Ga2CO (P-6m2)

Ga2CO was built from Al2CO (P3m1; itself made from GaN by substitution) by replacing Al by Ga.

Method
LDA: plane-wave DFT (ABINIT), gave the structure
SevenNet-l3i5: machine-learned potential, relaxed for itself
PBE: plane-wave DFT (Quantum ESPRESSO), relaxed for itself

Computing times, on virtual CPUs of a shared server
Method | k-points | One run
LDA (ABINIT) | 12×12×9 | 2.4 min on 6 CPUs
PBE (Quantum ESPRESSO) | 12×12×9 | not given
SevenNet-l3i5 | n/a | under 1 s on 1 CPU
One run is the wall time to compute the 4-atom cell from scratch, at fixed geometry with those k-points, plus any analysis of its bands, orbitals and charges, which differs between methods.

A machine-learned potential finds that this structure, once disturbed, distorts and gains at least 87 meV per atom. The density of states is a broadened average over interpolated bands, and can be 20% or more from the value at the Fermi level itself. The formation energy's elemental references include diamond-cubic C.

Structure
The crystal is hexagonal (P-6m2). Its primitive cell in JSON:
{"lattice_angstrom": [[3.4539, 0.0, 0.0], [-1.727, 2.9912, 0.0], [0.0, 0.0, 4.3479]], "species": ["C", "O", "Ga", "Ga"], "fractional": [[0.0, 0.0, 0.9375], [0.6667, 0.3333, 0.4375], [0.0, 0.0, 0.4375], [0.6667, 0.3333, 0.9375]]}

Properties
Property | Method and value
Formation energy (eV/atom) | LDA gives −0.502, SevenNet-l3i5 gives −0.405, PBE gives −0.343
Volume per atom (Å³) | LDA gives 11.23, SevenNet-l3i5 gives 11.86, PBE gives 12.02
Bulk modulus (GPa) | SevenNet-l3i5 gives 166
Density of states at E_F (states/eV per atom) | LDA gives 0.08, PBE gives 0.10
Shear modulus (GPa) | SevenNet-l3i5 gives 61
Debye temperature from elasticity (K) | SevenNet-l3i5 gives 472
Highest phonon at Γ (cm⁻¹) | SevenNet-l3i5 gives 512

It has no band gap in LDA, and the states at the Fermi level are mainly C p and Ga p.

Stability
At 0 K, LDA in the program VASP finds no imaginary vibration at the zone centre.